Relaxed structures: HfCo2Ni2Ga3

In HfCo2Ni2Ga3, every Ga atom was replaced by Al or In. Each began in the structure of HfCo2Ni2Ga3, and the atoms and the lattice relaxed within its symmetry.

HfCo2Ni2Al3 (P-4m2), relaxed in PBEsol (VASP):
{"group": "P-4m2", "cell": {"a": 4.126, "c": 5.884}, "sites": [["Al", "1b", 0.5, 0.5, 0], ["Al", "1c", 0.5, 0.5, 0.5], ["Al", "1d", 0, 0, 0.5], ["Co", "2g", 0, 0.5, 0.2607], ["Hf", "1a", 0, 0, 0], ["Ni", "2g", 0, 0.5, 0.7328]]}

HfCo2Ni2In3 (P-4m2), spin-polarized, relaxed in PBEsol (VASP):
{"group": "P-4m2", "cell": {"a": 4.375, "c": 6.172}, "sites": [["Co", "2g", 0, 0.5, 0.2469], ["Hf", "1a", 0, 0, 0], ["In", "1b", 0.5, 0.5, 0], ["In", "1c", 0.5, 0.5, 0.5], ["In", "1d", 0, 0, 0.5], ["Ni", "2g", 0, 0.5, 0.751]]}

HfCo2Ni2Al3 (P-4m2), held on the lattice of HfCo2Ni2Ga3, relaxed in r2SCAN (VASP):
{"group": "P-4m2", "cell": {"a": 4.147, "c": 5.88}, "sites": [["Al", "1b", 0.5, 0.5, 0], ["Al", "1c", 0.5, 0.5, 0.5], ["Al", "1d", 0, 0, 0.5], ["Co", "2g", 0, 0.5, 0.2608], ["Hf", "1a", 0, 0, 0], ["Ni", "2g", 0, 0.5, 0.7328]]}

HfCo2Ni2Al3 (P-4m2), held on the lattice of HfCo2Ni2Ga3, relaxed in PBEsol (VASP):
{"group": "P-4m2", "cell": {"a": 4.135, "c": 5.863}, "sites": [["Al", "1b", 0.5, 0.5, 0], ["Al", "1c", 0.5, 0.5, 0.5], ["Al", "1d", 0, 0, 0.5], ["Co", "2g", 0, 0.5, 0.2606], ["Hf", "1a", 0, 0, 0], ["Ni", "2g", 0, 0.5, 0.733]]}
